Relaxed structures: Hf6NiSe2

One point defect at a time was put into Hf6NiSe2: Hf vacancy (11-fold site); Ni interstitial; H interstitial. The perfect cell has 27 atoms. Its lattice was held, and the atoms relaxed.

Hf6NiSe2 (P31m), relaxed in r2SCAN:
{"group": "P31m", "cell": {"a": 7.368, "c": 3.574}, "sites": [["Hf", "3c", 0, 0.4119, 0], ["Hf", "3c", 0, 0.7547, 0.4999], ["Ni", "1a", 0, 0, 0.0002], ["Se", "2b", "1/3", "2/3", 0.5002]]}

Hf6NiSe2 (P31m), relaxed in PBEsol:
{"group": "P31m", "cell": {"a": 7.321, "c": 3.538}, "sites": [["Hf", "3c", 0, 0.2467, 0.5002], ["Hf", "3c", 0, 0.5883, 0.0001], ["Ni", "1a", 0, 0, 0.9997], ["Se", "2b", "1/3", "2/3", 0.4997]]}

A neutral Hf vacancy (11-fold site) in Hf6NiSe2 (P31m), 27-atom cell, relaxed in r2SCAN:
26
Lattice="7.3684 0 3.5745 -3.6842 6.3812 3.5745 -3.6842 -6.3812 3.5745" pbc="T T T"
Hf -1.821 0 1.803
Ni 7.29 0 3.543
Hf -1.524 -2.539 3.578
Ni 0.016 0 3.564
Hf 3.04 0 3.587
Hf -1.524 2.539 3.578
Hf -2.741 -4.838 5.284
Se -0.006 -4.257 5.326
Se -0.006 4.257 5.326
Hf -2.741 4.838 5.284
Se -3.699 -2.129 5.407
Se 3.695 -2.14 5.357
Hf 0.907 -1.546 5.379
Hf -1.842 0 5.421
Hf 0.907 1.546 5.379
Se -3.699 2.129 5.407
Se 3.695 2.14 5.357
Hf 2.179 -3.764 7.145
Hf -1.482 -2.661 7.148
Hf 3.046 0 7.146
Hf -1.482 2.661 7.148
Hf 2.179 3.764 7.145
Ni -0.023 0 7.193
Hf -1.888 0 8.85
Hf 0.929 -1.551 8.991
Hf 0.929 1.551 8.991

A neutral Hf vacancy (11-fold site) in Hf6NiSe2 (P31m), 27-atom cell, relaxed in PBEsol:
26
Lattice="7.3215 0 3.5376 -3.6607 6.3406 3.5376 -3.6607 -6.3406 3.5376" pbc="T T T"
Hf -1.819 0 1.784
Hf -1.511 -2.524 3.541
Ni 0.016 0 3.527
Ni 7.233 0 3.501
Hf -1.511 2.524 3.541
Hf 3.019 0 3.553
Hf -2.721 -4.8 5.223
Hf -2.721 4.8 5.223
Se -0.005 -4.229 5.267
Se 3.671 -2.124 5.303
Hf 0.905 -1.545 5.326
Hf 0.905 1.545 5.326
Se 3.671 2.124 5.303
Se -0.005 4.229 5.267
Se -3.673 -2.118 5.357
Hf -1.845 0 5.374
Se -3.673 2.118 5.357
Hf 2.164 -3.737 7.072
Hf -1.469 -2.65 7.073
Ni -0.018 0 7.122
Hf 3.028 0 7.073
Hf -1.469 2.65 7.073
Hf 2.164 3.737 7.072
Hf -1.895 0 8.749
Hf 0.931 -1.55 8.902
Hf 0.931 1.55 8.902

A neutral Ni interstitial in Hf6NiSe2 (P31m), 27-atom cell, relaxed in r2SCAN:
{"group": "R3", "cell": {"a": 12.762, "c": 10.723}, "sites": [["Hf", "9b", 0.0783, 0.8332, 0.5081], ["Hf", "9b", 0.0796, 0.8315, 0.8254], ["Hf", "9b", 0.08, 0.8294, 0.1617], ["Hf", "9b", 0.1789, 0.4451, 0.3365], ["Hf", "9b", 0.1904, 0.4642, 0.6657], ["Hf", "9b", 0.1925, 0.4646, 0.9929], ["Ni", "3a", 0, 0, 0.6608], ["Ni", "9b", 0.0048, 0.6679, 0.9979], ["Se", "3a", 0, 0, 0.1632], ["Se", "3a", 0, 0, 0.4601], ["Se", "3a", 0, 0, 0.863], ["Se", "9b", 0.0009, 0.3367, 0.832]]}

A neutral Ni interstitial in Hf6NiSe2 (P31m), 27-atom cell, relaxed in PBEsol:
{"group": "R3", "cell": {"a": 12.681, "c": 10.613}, "sites": [["Hf", "9b", 0.0786, 0.8347, 0.5084], ["Hf", "9b", 0.0798, 0.8328, 0.8252], ["Hf", "9b", 0.0805, 0.8304, 0.1616], ["Hf", "9b", 0.1785, 0.4442, 0.3363], ["Hf", "9b", 0.1899, 0.4631, 0.6661], ["Hf", "9b", 0.1921, 0.4637, 0.9925], ["Ni", "3a", 0, 0, 0.6611], ["Ni", "9b", 0.0049, 0.6678, 0.998], ["Se", "3a", 0, 0, 0.1631], ["Se", "3a", 0, 0, 0.4584], ["Se", "3a", 0, 0, 0.8652], ["Se", "9b", 0.0006, 0.3365, 0.8319]]}

A neutral H interstitial in Hf6NiSe2 (P31m), 27-atom cell, relaxed in r2SCAN:
28
Lattice="7.3684 0 3.5745 -3.6842 6.3812 3.5745 -3.6842 -6.3812 3.5745" pbc="T T T"
Hf 0.911 -1.562 1.791
Hf -1.811 0.003 1.811
Hf 0.894 1.561 1.784
Hf -1.531 -2.623 3.571
Ni 0.004 -0.001 3.581
Hf 3.034 0.016 3.573
H 4.962 0.696 3.572
Hf -1.527 2.626 3.58
Se -0.037 -4.213 5.313
Se -3.686 -2.129 5.361
Se 3.679 -2.13 5.36
Hf 0.915 -1.556 5.362
Hf -1.811 0.002 5.363
Hf 0.898 1.567 5.361
Se -3.687 2.136 5.364
Se 3.65 2.17 5.407
Se -0.002 4.253 5.365
Hf 2.145 -3.753 7.143
Hf -1.52 -2.629 7.147
Ni -7.326 -0.024 7.148
Hf -4.32 0.004 7.148
Ni 0.009 -0.001 7.146
Hf 3.048 0.013 7.153
Hf -1.52 2.629 7.151
Hf 2.17 3.743 7.155
Hf 0.919 -1.56 8.931
Hf -1.809 -0.002 8.91
Hf 0.905 1.563 8.937

A neutral H interstitial in Hf6NiSe2 (P31m), 27-atom cell, relaxed in PBEsol:
28
Lattice="7.3215 0 3.5376 -3.6607 6.3406 3.5376 -3.6607 -6.3406 3.5376" pbc="T T T"
Hf 0.908 -1.56 1.772
Hf -1.809 0.001 1.8
Hf 0.894 1.56 1.766
Hf -1.52 -2.607 3.536
Ni 0.005 -0.001 3.546
Hf 3.01 0.019 3.536
H 4.937 0.691 3.535
Hf -1.516 2.61 3.543
Ni -3.63 6.321 3.536
Se -0.033 -4.191 5.261
Se -3.663 -2.116 5.306
Se 3.656 -2.115 5.305
Hf 0.914 -1.556 5.306
Hf -1.809 0.001 5.309
Hf 0.899 1.567 5.306
Se -3.663 2.122 5.309
Se -0.002 4.226 5.31
Se 3.63 2.152 5.35
Hf 2.132 -3.727 7.07
Hf -1.507 -2.615 7.073
Hf -4.297 0.004 7.073
Ni 0.011 -0.001 7.07
Hf 3.024 0.012 7.08
Hf -1.509 2.613 7.077
Hf 2.155 3.723 7.08
Hf 0.916 -1.558 8.84
Hf -1.807 -0.004 8.81
Hf 0.904 1.563 8.844
